Relaxed structures: Ag3GeS4

One point defect at a time was put into Ag3GeS4: S vacancy (site 2 of 3); Ge vacancy. The perfect cell has 32 atoms. Its lattice was held, and the atoms relaxed.

A neutral S vacancy (site 2 of 3) in Ag3GeS4 (Pmn21), 32-atom cell, relaxed in r2SCAN:
31
Lattice="0 6.8846 6.6607 0 -6.8846 6.6607 7.7896 0 6.6607" pbc="T T T"
S 0 -0.819 2.195
Ge 0 1.301 2.531
S 0 -5.764 5.617
S 3.877 0.737 5.701
S 2.029 -2.29 5.837
Ag 0 5.534 6.166
Ag 2.073 -4.688 6.648
Ge 3.862 -1.289 6.614
Ag 0 -1.331 6.808
Ag 2.562 2.104 7.198
S 3.792 -1.323 8.836
S 3.997 5.562 8.836
S 0 -0.654 9.133
S 1.841 -4.501 9.244
S 5.949 2.383 9.244
S 5.987 -4.396 9.46
S 1.803 2.488 9.46
Ag 3.956 -5.887 9.771
Ag 3.834 0.997 9.771
Ag 5.892 -1.869 10.057
Ge 0 1.366 10.078
Ag 1.898 5.016 10.057
Ag 1.742 -2.035 10.211
Ag 6.048 4.85 10.211
S 3.913 0.737 12.361
S 5.76 -2.29 12.498
S 2.203 -2.534 12.603
S 5.587 4.351 12.603
Ag 5.717 -4.688 13.308
Ge 3.928 -1.289 13.275
Ag 5.227 2.104 13.858

A neutral S vacancy (site 2 of 3) in Ag3GeS4 (Pmn21), 32-atom cell, relaxed in PBEsol:
31
Lattice="0 6.7999 6.5761 0 -6.7999 6.5761 7.7026 0 6.5761" pbc="T T T"
S 0 -0.86 2.102
Ge 0 1.28 2.421
S 0 -5.735 5.574
S 3.881 0.78 5.622
S 1.996 -2.26 5.725
Ag 0 5.42 6.059
Ge 3.817 -1.25 6.543
Ag 1.984 -4.599 6.596
Ag 0 -1.352 6.705
Ag 2.593 2.097 7.127
S 3.72 -1.305 8.779
S 3.982 5.495 8.779
S 0 -0.691 8.991
S 1.855 -4.425 9.126
S 5.848 2.375 9.126
S 5.888 -4.328 9.349
S 1.815 2.472 9.349
Ag 3.891 -5.808 9.654
Ag 3.811 0.992 9.654
Ag 5.835 -1.838 9.893
Ge 0 1.337 9.941
Ag 1.868 4.962 9.893
Ag 1.686 -2.042 10.108
Ag 6.017 4.758 10.108
S 3.822 0.78 12.198
S 5.707 -2.26 12.302
S 2.17 -2.532 12.456
S 5.533 4.268 12.456
Ge 3.886 -1.25 13.119
Ag 5.719 -4.599 13.172
Ag 5.11 2.097 13.703

A neutral Ge vacancy in Ag3GeS4 (Pmn21), 32-atom cell, relaxed in r2SCAN:
31
Lattice="0 6.8846 6.6607 0 -6.8846 6.6607 7.7896 0 6.6607" pbc="T T T"
S 0 1.207 3.223
S 0 1.284 5.311
S 0 -5.648 5.47
S 3.964 0.784 5.833
Ag 0 5.699 5.929
S 2.067 -2.284 6.02
Ag 0 -0.878 6.591
Ag 2.004 2.107 6.59
Ge 3.951 -1.28 6.662
Ag 1.965 -4.718 6.76
S 4.142 -1.187 8.873
S 3.647 5.697 8.873
S 0 -0.938 9.118
S 1.813 2.13 9.07
S 1.685 -4.61 9.259
S 6.105 2.275 9.259
Ag 2.079 -2.14 9.94
Ge 0 1.136 9.906
Ag 5.711 4.745 9.94
Ag 3.874 -5.81 9.989
Ag 3.915 1.075 9.989
Ag 5.324 -2.785 10.341
Ag 2.466 4.099 10.341
S 2.12 -2.397 12.468
S 3.826 0.784 12.494
S 5.669 4.488 12.468
S 5.723 -2.284 12.681
Ge 3.839 -1.28 13.323
Ag 5.785 2.107 13.25
Ag 5.825 -4.718 13.42
S 5.977 2.13 15.73

A neutral Ge vacancy in Ag3GeS4 (Pmn21), 32-atom cell, relaxed in PBEsol:
31
Lattice="0 6.7999 6.5761 0 -6.7999 6.5761 7.7026 0 6.5761" pbc="T T T"
S 0 1.175 3.193
S 0 1.214 5.294
S 0 -5.564 5.433
S 3.941 0.821 5.755
Ag 0 5.653 5.824
S 2.03 -2.286 5.889
Ag 0 -0.943 6.494
Ag 1.967 2.07 6.473
Ge 3.89 -1.254 6.582
Ag 1.921 -4.645 6.709
S 4.032 -1.139 8.806
S 3.671 5.661 8.806
S 1.818 2.109 8.918
S 0 -0.965 8.975
S 1.698 -4.54 9.149
S 6.004 2.26 9.149
Ag 2.024 -2.137 9.848
Ge 0 1.124 9.774
Ag 5.678 4.663 9.848
Ag 3.824 -5.693 9.876
Ag 3.879 1.107 9.876
Ag 5.178 -2.777 10.168
Ag 2.525 4.023 10.168
S 2.065 -2.374 12.331
S 3.761 0.821 12.332
S 5.637 4.426 12.331
S 5.672 -2.286 12.465
Ag 5.735 2.07 13.049
Ge 3.812 -1.254 13.158
Ag 5.781 -4.645 13.285
S 5.885 2.109 15.494
